Relaxed structures: LiLaGe2

Films of LiLaGe2 with (001) faces were cut to different thicknesses. Each has the bulk's composition, and bare surfaces. The in-plane lattice was held at the bulk's, and all atoms relaxed.

LiLaGe2 (Pnma), relaxed in r2SCAN:
{"group": "Pnma", "cell": {"a": 7.91, "b": 4.013, "c": 10.91}, "sites": [["Ge", "4c", 0.1607, 0.75, 0.3183], ["Ge", "4c", 0.2183, 0.75, 0.9295], ["La", "4c", 0.1391, 0.75, 0.6335], ["Li", "4c", 0.0065, 0.25, 0.8887]]}

LiLaGe2 (Pnma), relaxed in PBEsol:
{"group": "Pnma", "cell": {"a": 7.762, "b": 3.995, "c": 10.769}, "sites": [["Ge", "4c", 0.1587, 0.75, 0.3172], ["Ge", "4c", 0.2196, 0.75, 0.931], ["La", "4c", 0.1407, 0.75, 0.6329], ["Li", "4c", 0.0077, 0.25, 0.8893]]}

The (001) surface of LiLaGe2 (Pnma), 5.4 Å film, relaxed in r2SCAN:
8
Lattice="7.9089 0 0 0 4.0126 0 0 0 16.8976" pbc="T T F"
Ge 5.891 3.009 6.509
Li 4.168 1.003 6.856
La 0.9 3.009 7.323
Ge 6.516 1.003 8.002
Ge 2.561 1.003 8.896
La 4.854 3.009 9.575
Li 0.213 1.003 10.042
Ge 1.936 3.009 10.389

The (001) surface of LiLaGe2 (Pnma), 5.4 Å film, relaxed in PBEsol:
8
Lattice="7.7623 0 0 0 3.9951 0 0 0 16.8976" pbc="T T F"
Ge 5.779 2.996 6.485
Li 4.059 0.999 6.862
La 0.908 2.996 7.34
Ge 6.404 0.999 7.978
Ge 2.523 0.999 8.92
La 4.789 2.996 9.557
Li 0.178 0.999 10.036
Ge 1.898 2.996 10.413

The (001) surface of LiLaGe2 (Pnma), 10.8 Å film, relaxed in r2SCAN:
16
Lattice="7.9089 0 0 0 4.0126 0 0 0 22.2825" pbc="T T F"
Ge 5.92 3.009 6.363
Li 4.189 1.003 6.852
La 0.935 3.009 7.273
Ge 6.57 1.003 7.836
Ge 2.646 1.003 8.992
La 5.021 3.009 9.659
Li 0.06 1.003 9.993
Ge 1.801 3.009 10.309
Ge 6.108 1.003 11.974
Li 7.849 3.009 12.29
La 2.888 1.003 12.624
Ge 5.263 3.009 13.291
Ge 1.339 3.009 14.446
La 6.974 1.003 15.01
Li 3.72 3.009 15.43
Ge 1.989 1.003 15.92

The (001) surface of LiLaGe2 (Pnma), 10.8 Å film, relaxed in PBEsol:
16
Lattice="7.7623 0 0 0 3.9951 0 0 0 22.2825" pbc="T T F"
Ge 5.814 2.996 6.401
Li 4.094 0.999 6.897
La 0.964 2.996 7.321
Ge 6.479 0.999 7.862
Ge 2.627 0.999 9.042
La 4.952 2.996 9.696
Li 0.073 0.999 10.003
Ge 1.76 2.996 10.349
Ge 6.003 0.999 11.933
Li 7.689 2.996 12.279
La 2.81 0.999 12.587
Ge 5.135 2.996 13.24
Ge 1.283 2.996 14.42
La 6.798 0.999 14.962
Li 3.668 2.996 15.386
Ge 1.948 0.999 15.881

The (001) surface of LiLaGe2 (Pnma), 16.2 Å film, relaxed in r2SCAN:
24
Lattice="7.9089 0 0 0 4.0126 0 0 0 27.6673" pbc="T T F"
Ge 5.909 3.009 6.312
Li 4.177 1.003 6.831
La 0.929 3.009 7.246
Ge 6.569 1.003 7.779
Ge 2.646 1.003 8.991
La 5.028 3.009 9.638
Li 0.044 1.003 9.946
Ge 1.76 3.009 10.283
Ge 6.135 1.003 11.898
Li 7.834 3.009 12.294
La 2.856 1.003 12.561
Ge 5.221 3.009 13.14
Ge 1.266 3.009 14.528
La 6.811 1.003 15.106
Li 3.88 3.009 15.373
Ge 2.181 1.003 15.769
Ge 5.714 3.009 17.384
Li 3.999 1.003 17.722
La 1.073 3.009 18.029
Ge 6.6 1.003 18.676
Ge 2.615 1.003 19.888
La 4.884 3.009 20.422
Li 0.223 1.003 20.836
Ge 1.955 3.009 21.356

The (001) surface of LiLaGe2 (Pnma), 16.2 Å film, relaxed in PBEsol:
24
Lattice="7.7623 0 0 0 3.9951 0 0 0 27.6673" pbc="T T F"
Ge 5.793 2.996 6.388
Li 4.074 0.999 6.906
La 0.949 2.996 7.329
Ge 6.469 0.999 7.843
Ge 2.62 0.999 9.065
La 4.947 2.996 9.705
Li 0.054 0.999 9.993
Ge 1.723 2.996 10.354
Ge 6.015 0.999 11.9
Li 7.678 2.996 12.312
La 2.78 0.999 12.57
Ge 5.099 2.996 13.145
Ge 1.218 2.996 14.522
La 6.661 0.999 15.098
Li 3.797 2.996 15.356
Ge 2.134 0.999 15.768
Ge 5.604 2.996 17.313
Li 3.935 0.999 17.674
La 1.066 2.996 17.963
Ge 6.501 0.999 18.602
Ge 2.587 0.999 19.824
La 4.83 2.996 20.338
Li 0.193 0.999 20.761
Ge 1.911 2.996 21.279

The (001) surface of LiLaGe2 (Pnma), 21.5 Å film, relaxed in r2SCAN:
32
Lattice="7.9089 0 0 0 4.0126 0 0 0 33.0521" pbc="T T F"
Ge 5.924 3.009 6.276
Li 4.193 1.003 6.801
La 0.947 3.009 7.215
Ge 6.589 1.003 7.739
Ge 2.661 1.003 8.963
La 5.043 3.009 9.604
Li 0.059 1.003 9.91
Ge 1.77 3.009 10.253
Ge 6.148 1.003 11.851
Li 7.849 3.009 12.27
La 2.866 1.003 12.532
Ge 5.231 3.009 13.088
Ge 1.27 3.009 14.52
La 6.811 1.003 15.08
Li 3.898 3.009 15.326
Ge 2.225 1.003 15.738
Ge 5.684 3.009 17.314
Li 4.01 1.003 17.726
La 1.098 3.009 17.972
Ge 6.639 1.003 18.532
Ge 2.678 1.003 19.964
La 5.042 3.009 20.52
Li 0.06 1.003 20.782
Ge 1.761 3.009 21.202
Ge 6.139 1.003 22.799
Li 7.85 3.009 23.142
La 2.866 1.003 23.448
Ge 5.248 3.009 24.089
Ge 1.32 3.009 25.313
La 6.962 1.003 25.838
Li 3.716 3.009 26.251
Ge 1.985 1.003 26.777

The (001) surface of LiLaGe2 (Pnma), 21.5 Å film, relaxed in PBEsol:
32
Lattice="7.7623 0 0 0 3.9951 0 0 0 33.0521" pbc="T T F"
Ge 5.813 2.996 6.39
Li 4.094 0.999 6.913
La 0.97 2.996 7.333
Ge 6.491 0.999 7.843
Ge 2.638 0.999 9.071
La 4.966 2.996 9.706
Li 0.074 0.999 9.995
Ge 1.739 2.996 10.359
Ge 6.033 0.999 11.891
Li 7.699 2.996 12.321
La 2.799 0.999 12.576
Ge 5.12 2.996 13.135
Ge 1.23 2.996 14.541
La 6.673 0.999 15.105
Li 3.819 2.996 15.345
Ge 2.177 0.999 15.767
Ge 5.586 2.996 17.285
Li 3.943 0.999 17.707
La 1.09 2.996 17.947
Ge 6.532 0.999 18.511
Ge 2.643 0.999 19.917
La 4.963 2.996 20.476
Li 0.063 0.999 20.731
Ge 1.73 2.996 21.161
Ge 6.023 0.999 22.693
Li 7.688 2.996 23.057
La 2.796 0.999 23.346
Ge 5.124 2.996 23.981
Ge 1.271 2.996 25.21
La 6.792 0.999 25.719
Li 3.668 2.996 26.139
Ge 1.95 0.999 26.662
